Relaxed structures: MoP2

Shear strain was applied to MoP2 between [010] and [001]. The strain is the decrease of the right angle between them, in hundredths of a radian. Only the atoms relaxed in the strained cells.

MoP2 (C2/m), +1.12% shear strain between [010] and [001], relaxed in PBE (GPAW):
{"group": "P-1", "cell": {"a": 3.167, "b": 4.536, "c": 6.76, "alpha": 90.28, "beta": 103.02, "gamma": 110.12}, "sites": [["Mo", "2i", 0.4504, 0.6094, 0.2938], ["P", "2i", 0.1134, 0.2535, 0.9747], ["P", "2i", 0.2003, 0.8019, 0.5979]]}

MoP2 (C2/m), +2.25% shear strain between [010] and [001], relaxed in PBE (GPAW):
{"group": "P-1", "cell": {"a": 3.167, "b": 4.528, "c": 6.746, "alpha": 90.53, "beta": 102.51, "gamma": 109.84}, "sites": [["Mo", "2i", 0.449, 0.6093, 0.2938], ["P", "2i", 0.1128, 0.2534, 0.9746], ["P", "2i", 0.201, 0.802, 0.5982]]}

MoP2 (C2/m), +3.38% shear strain between [010] and [001], relaxed in PBE (GPAW):
{"group": "P-1", "cell": {"a": 3.167, "b": 4.519, "c": 6.732, "alpha": 90.78, "beta": 102.0, "gamma": 109.57}, "sites": [["Mo", "2i", 0.4476, 0.6092, 0.2937], ["P", "2i", 0.1121, 0.2534, 0.9746], ["P", "2i", 0.202, 0.8021, 0.5987]]}
